Relaxed structures: NbCo2Cu

In NbCo2Cu, a fraction x of the Nb atoms was replaced by Ta. Every composition used one cell of 12 atoms with 3 of these sites, and the atoms and the lattice relaxed.

NbCo2Cu (Immm), relaxed in PBEsol (our DFT code):
{"group": "Immm", "cell": {"a": 4.074, "b": 4.076, "c": 5.794}, "sites": [["Co", "4j", 0, 0.5, 0.2499], ["Cu", "2c", 0, 0, 0.5], ["Nb", "2a", 0, 0, 0]]}

NbCo2Cu (Immm), relaxed in vdW-DF3-opt1 (Quantum ESPRESSO):
{"group": "Immm", "cell": {"a": 4.076, "b": 4.077, "c": 5.805}, "sites": [["Co", "4j", 0, 0.5, 0.2499], ["Cu", "2c", 0, 0, 0.5], ["Nb", "2a", 0, 0, 0]]}

NbCo2Cu (Immm), relaxed in r2SCAN (our DFT code):
{"group": "Immm", "cell": {"a": 4.095, "b": 4.097, "c": 5.807}, "sites": [["Co", "4j", 0, 0.5, 0.2501], ["Cu", "2c", 0, 0, 0.5], ["Nb", "2a", 0, 0, 0]]}

NbCo2Cu (Immm), relaxed in HSE06 (our DFT code):
{"group": "Immm", "cell": {"a": 4.089, "b": 4.092, "c": 5.786}, "sites": [["Co", "4j", 0, 0.5, 0.25], ["Cu", "2c", 0, 0, 0.5], ["Nb", "2a", 0, 0, 0]]}

TaNb2Co6Cu3 (Immm), relaxed in vdW-DF3-opt1 (Quantum ESPRESSO):
{"group": "Immm", "cell": {"a": 4.077, "b": 5.803, "c": 12.224}, "sites": [["Co", "4h", 0, 0.2504, 0.5], ["Co", "8l", 0, 0.2499, 0.1666], ["Cu", "2d", 0, 0.5, 0], ["Cu", "4j", 0, 0.5, 0.3333], ["Nb", "4i", 0, 0, 0.3333], ["Ta", "2a", 0, 0, 0]]}

TaNb2Co6Cu3 (Immm), relaxed in r2SCAN (our DFT code):
{"group": "Immm", "cell": {"a": 4.094, "b": 5.809, "c": 12.277}, "sites": [["Co", "4h", 0, 0.2505, 0.5], ["Co", "8l", 0, 0.2497, 0.1665], ["Cu", "2d", 0, 0.5, 0], ["Cu", "4j", 0, 0.5, 0.3334], ["Nb", "4i", 0, 0, 0.3333], ["Ta", "2a", 0, 0, 0]]}

TaNb2Co6Cu3 (Immm), relaxed in HSE06 (our DFT code):
{"group": "Immm", "cell": {"a": 4.092, "b": 5.787, "c": 12.268}, "sites": [["Co", "4h", 0, 0.2499, 0.5], ["Co", "8l", 0, 0.25, 0.1667], ["Cu", "2d", 0, 0.5, 0], ["Cu", "4j", 0, 0.5, 0.3335], ["Nb", "4i", 0, 0, 0.3333], ["Ta", "2a", 0, 0, 0]]}

Ta2NbCo6Cu3 (Immm), relaxed in r2SCAN (our DFT code):
{"group": "Immm", "cell": {"a": 4.091, "b": 5.809, "c": 12.27}, "sites": [["Co", "4g", 0, 0.2495, 0], ["Co", "8l", 0, 0.2502, 0.3332], ["Cu", "2b", 0, 0.5, 0.5], ["Cu", "4j", 0, 0.5, 0.1668], ["Nb", "2c", 0, 0, 0.5], ["Ta", "4i", 0, 0, 0.1667]]}

Ta2NbCo6Cu3 (Immm), relaxed in HSE06 (our DFT code):
{"group": "Immm", "cell": {"a": 4.091, "b": 5.786, "c": 12.273}, "sites": [["Co", "4g", 0, 0.2501, 0], ["Co", "8l", 0, 0.2499, 0.3333], ["Cu", "2b", 0, 0.5, 0.5], ["Cu", "4j", 0, 0.5, 0.1668], ["Nb", "2c", 0, 0, 0.5], ["Ta", "4i", 0, 0, 0.1666]]}

TaCo2Cu (Immm), relaxed in PBEsol (our DFT code):
{"group": "Immm", "cell": {"a": 4.069, "b": 4.073, "c": 5.801}, "sites": [["Co", "4j", 0, 0.5, 0.2499], ["Cu", "2c", 0, 0, 0.5], ["Ta", "2a", 0, 0, 0]]}

TaCo2Cu (started in Immm), relaxed in r2SCAN (our DFT code):
{"group": "I4/mmm", "cell": {"a": 4.09, "c": 5.803}, "sites": [["Co", "4d", 0, 0.5, 0.25], ["Cu", "2b", 0, 0, 0.5], ["Ta", "2a", 0, 0, 0]]}

TaCo2Cu (Immm), relaxed in HSE06 (our DFT code):
{"group": "Immm", "cell": {"a": 4.091, "b": 4.093, "c": 5.784}, "sites": [["Co", "4j", 0, 0.5, 0.25], ["Cu", "2c", 0, 0, 0.5], ["Ta", "2a", 0, 0, 0]]}
